Computed properties of Pb3La3TlGa2 (P3)

This crystal was modelled from MgLaTl (P-62m) by replacing 66.7% of the Tl by Ga in an ordered pattern, then replacing Mg by Pb.

The geometry is from PBE (420 eV cutoff) under symmetry constraints. Values from the machine-learned potential PET-OMAD-S follow a separate relaxation.

Computing times, on virtual CPUs of a shared Intel Xeon (Granite Rapids) server
Method | k-points | One run
PBE | 5×5×6 | 2.9 min on 1 CPU
r2SCAN | 5×5×6 | 1.9 min on 1 CPU
PET-OMAD-S | n/a | under 1 s on 1 CPU
One run is the wall time to compute the 9-atom cell from scratch, at fixed geometry with those k-points, plus any analysis of its bands, orbitals and charges, which differs between methods.

The relaxed crystal lies within 0.1 Å of the higher symmetry P-6. In a test of crystals so near a higher symmetry, about one in twenty had stopped over 1 meV per atom short of its minimum. The density of states is a broadened average over interpolated bands, and can be 20% or more from the value at the Fermi level itself.

{"space_group": "P3 (No. 143)", "abc_angstrom": [8.11, 8.11, 4.617], "angles": [90, 90, 120], "sites": [["Pb", "3d", 0.2726, 0.2591, 0.4997], ["La", "3d", 0.387, 0.0122, 0.0003], ["Tl", "1b", 0.3333, 0.6667, 0.501], ["Ga", "1a", 0, 0, 0.9984], ["Ga", "1c", 0.6667, 0.3333, 0.5008]]}

Method | Formation energy (eV/atom) | Volume per atom (Å³) | Density of states at E_F (states/eV per atom)
PBE | −0.449 | 29.22 | 0.67
PET-OMAD-S | −0.486 | 27.61 | n/a

It has no band gap in PBE.

At 0 K, PET-OMAD-S finds almost no stiffness against one strain.